Hexagonal Y3Ni7C2 from first principles

The starting structure is that of Lu3Ni7B2 (P63/mmc), with B replaced by C, and Lu replaced by Y.

Method
VASP relaxed the atoms and the lattice in PBE, with PBE PAW potentials (C, Ni_pv, Y_sv), a 520 eV cutoff, Gaussian smearing of 0.1 eV and 6×6×2 k-points along the computed cell's own vectors. The spins are collinear and spin–orbit coupling is left out, so no moment has an orbital part. An atom's moment is the part within a sphere round it, so the atoms' moments needn't add up to the cell's.

Computing times, on virtual CPUs of a shared server
Method | k-points | Work | Runs | Total CPU time
PBE (VASP) | 6×6×2 | 1 cell of 24 atoms, relaxed | 4 | 7.6 h
A total includes any relaxation, mostly from another method's geometry, and further runs for band edges, spin states, other properties or references, whose cells and meshes can differ.

The PBE formation energy is against the pure elements, each relaxed by the same method, and has no fitted corrections. In a test on known compounds, such values lay typically 0.05 eV per atom from measured enthalpies, and over 0.18 in one case of ten. It doesn't show whether the crystal is stable against other compounds.

Structure
The crystal is hexagonal (P63/mmc). Its 24-atom cell in fractional coordinates:
a, b, c = 5.129, 5.129, 13.891 Å; α, β, γ = 90°, 90°, 120°
C 0.6667 0.3333 0.75
C 0.3333 0.6667 0.25
C 0 0 0.75
C 0 0 0.25
Ni 0 0 0.5
Ni 0 0 0
Ni 0.3327 0.1663 0.6555
Ni 0.6673 0.8337 0.1555
Ni 0.8337 0.1663 0.6555
Ni 0.8337 0.6673 0.6555
Ni 0.1663 0.3327 0.1555
Ni 0.1663 0.8337 0.1555
Ni 0.6673 0.8337 0.3445
Ni 0.1663 0.3327 0.3445
Ni 0.1663 0.8337 0.3445
Ni 0.8337 0.1663 0.8445
Ni 0.8337 0.6673 0.8445
Ni 0.3327 0.1663 0.8445
Y 0.6667 0.3333 0.0299
Y 0.3333 0.6667 0.5299
Y 0.3333 0.6667 0.9701
Y 0.6667 0.3333 0.4701
Y 0.6667 0.3333 0.25
Y 0.3333 0.6667 0.75

Spin moments in μB, in the same order of atoms:
PBE: 0.00 0.00 0.00 0.00 0.00 0.00 0.00 0.00 0.00 0.00 0.00 0.00 0.00 0.00 0.00 0.00 0.00 0.00 0.00 0.00 0.00 0.00 0.00 0.00

Results
Property | Method and value
Net spin moment of the 24-atom cell | PBE gives 0.00 μB
Formation energy | PBE gives −0.264 eV/atom
Volume | PBE gives 13.19 Å³ per atom

In PBE the state given has no atom with a moment of 0.1 μB or more, and no gap or one of under 0.1 eV. Its spins started with sizes of 1.5 μB on Ni. The crystal was first relaxed from a start with parallel spins, and two other patterns of signs were then tried at that geometry. Both ended with much the same moments as the first. An order that wasn't tried may lie lower. The relaxation kept the symmetry of the atoms and their starting spins. Any distortions of under 0.02 Å were then averaged out.